Relaxed structures: Hf2TiN

Films of Hf2TiN were cut with (010) or (100) faces. Each has the bulk's composition, and bare surfaces. Indices refer to the conventional cell of the ordered crystal (Immm). The in-plane lattice was held at the bulk's, and all atoms relaxed.

Hf2TiN (Immm), relaxed in r2SCAN+D3(BJ)-ATM:
{"group": "Immm", "cell": {"a": 3.258, "b": 4.079, "c": 9.689}, "sites": [["Hf", "4i", 0, 0, 0.344], ["N", "2d", 0, 0.5, 0], ["Ti", "2a", 0, 0, 0]]}

The (010) surface of Hf2TiN (Immm), 10.2 Å film, relaxed in r2SCAN:
20
Lattice="9.7202 0 0 0 3.2669 0 0 0 21.1495" pbc="T T F"
N 0 0 6.302
Hf 1.473 1.633 6.588
Ti 4.86 1.633 6.601
Hf 8.247 1.633 6.588
Ti 0 0 8.514
Hf 3.326 0 8.513
Hf 6.395 0 8.513
N 4.86 1.633 8.565
N 0 0 10.575
Hf 1.507 1.633 10.575
Ti 4.86 1.633 10.575
Hf 8.213 1.633 10.575
Ti 0 0 12.636
Hf 3.326 0 12.636
Hf 6.395 0 12.636
N 4.86 1.633 12.585
Ti 4.86 1.633 14.548
Hf 1.473 1.633 14.562
Hf 8.247 1.633 14.562
N 0 0 14.847

The (010) surface of Hf2TiN (Immm), 10.2 Å film, relaxed in PBEsol:
20
Lattice="9.6302 0 0 0 3.239 0 0 0 21.1495" pbc="T T F"
N 0 0 6.323
Hf 1.464 1.619 6.598
Ti 4.815 1.619 6.62
Hf 8.166 1.619 6.598
Ti 0 0 8.519
Hf 3.294 0 8.529
Hf 6.336 0 8.529
N 4.815 1.619 8.574
N 0 0 10.575
Hf 1.498 1.619 10.575
Ti 4.815 1.619 10.575
Hf 8.132 1.619 10.575
Ti 0 0 12.63
Hf 3.294 0 12.62
Hf 6.336 0 12.62
N 4.815 1.619 12.575
Ti 4.815 1.619 14.53
Hf 1.464 1.619 14.551
Hf 8.166 1.619 14.551
N 0 0 14.827

The (010) surface of Hf2TiN (Immm), 10.2 Å film, relaxed in r2SCAN+D3(BJ)-ATM:
20
Lattice="9.6887 0 0 0 3.2582 0 0 0 21.1495" pbc="T T F"
N 0 0 6.304
Hf 1.473 1.629 6.59
Ti 4.844 1.629 6.605
Hf 8.216 1.629 6.59
Ti 0 0 8.515
Hf 3.313 0 8.52
Hf 6.376 0 8.52
N 4.844 1.629 8.568
N 0 0 10.575
Hf 1.505 1.629 10.575
Ti 4.844 1.629 10.575
Hf 8.184 1.629 10.575
Ti 0 0 12.634
Hf 3.313 0 12.63
Hf 6.376 0 12.63
N 4.844 1.629 12.582
Ti 4.844 1.629 14.545
Hf 1.473 1.629 14.56
Hf 8.216 1.629 14.56
N 0 0 14.845

The (100) surface of Hf2TiN (Immm), 11.3 Å film, relaxed in r2SCAN:
28
Lattice="9.7202 0 0 0 4.0875 0 0 0 22.717" pbc="T T F"
Ti 4.86 2.044 6.425
N 4.86 0 6.536
Hf 1.496 2.044 6.626
Hf 8.224 2.044 6.626
Ti 0 0 8.093
Hf 3.313 0 8.066
Hf 6.407 0 8.066
N 0 2.044 8.15
N 4.86 0 9.692
Hf 1.515 2.044 9.729
Ti 4.86 2.044 9.709
Hf 8.205 2.044 9.729
Ti 0 0 11.358
Hf 3.353 0 11.358
Hf 6.367 0 11.358
N 0 2.044 11.358
N 4.86 0 13.025
Hf 1.515 2.044 12.987
Ti 4.86 2.044 13.008
Hf 8.205 2.044 12.987
Ti 0 0 14.624
N 0 2.044 14.567
Hf 3.313 0 14.651
Hf 6.407 0 14.651
Hf 1.496 2.044 16.091
Hf 8.224 2.044 16.091
N 4.86 0 16.181
Ti 4.86 2.044 16.292

The (100) surface of Hf2TiN (Immm), 11.3 Å film, relaxed in PBEsol:
28
Lattice="9.6302 0 0 0 4.0748 0 0 0 22.717" pbc="T T F"
Ti 4.815 2.037 6.48
N 4.815 0 6.559
Hf 1.493 2.037 6.666
Hf 8.137 2.037 6.666
Ti 0 0 8.123
Hf 3.281 0 8.095
Hf 6.349 0 8.095
N 0 2.037 8.178
N 4.815 0 9.708
Hf 1.505 2.037 9.746
Ti 4.815 2.037 9.712
Hf 8.125 2.037 9.746
Ti 0 0 11.358
Hf 3.322 0 11.358
Hf 6.309 0 11.358
N 0 2.037 11.358
N 4.815 0 13.009
Hf 1.505 2.037 12.971
Ti 4.815 2.037 13.005
Hf 8.125 2.037 12.971
N 0 2.037 14.539
Ti 0 0 14.594
Hf 3.281 0 14.622
Hf 6.349 0 14.622
Hf 1.493 2.037 16.051
Hf 8.137 2.037 16.051
N 4.815 0 16.158
Ti 4.815 2.037 16.237

The (100) surface of Hf2TiN (Immm), 11.3 Å film, relaxed in r2SCAN+D3(BJ)-ATM:
28
Lattice="9.6887 0 0 0 4.0786 0 0 0 22.717" pbc="T T F"
Ti 4.844 2.039 6.43
N 4.844 0 6.542
Hf 1.493 2.039 6.631
Hf 8.195 2.039 6.631
Ti 0 0 8.103
Hf 3.301 0 8.073
Hf 6.388 0 8.073
N 0 2.039 8.155
N 4.844 0 9.696
Hf 1.513 2.039 9.734
Ti 4.844 2.039 9.715
Hf 8.175 2.039 9.734
Ti 0 0 11.358
Hf 3.34 0 11.358
Hf 6.349 0 11.358
N 0 2.039 11.358
N 4.844 0 13.021
Hf 1.513 2.039 12.983
Ti 4.844 2.039 13.002
Hf 8.175 2.039 12.983
Ti 0 0 14.614
Hf 3.301 0 14.644
Hf 6.388 0 14.644
N 0 2.039 14.562
Hf 1.493 2.039 16.086
Hf 8.195 2.039 16.086
N 4.844 0 16.175
Ti 4.844 2.039 16.287
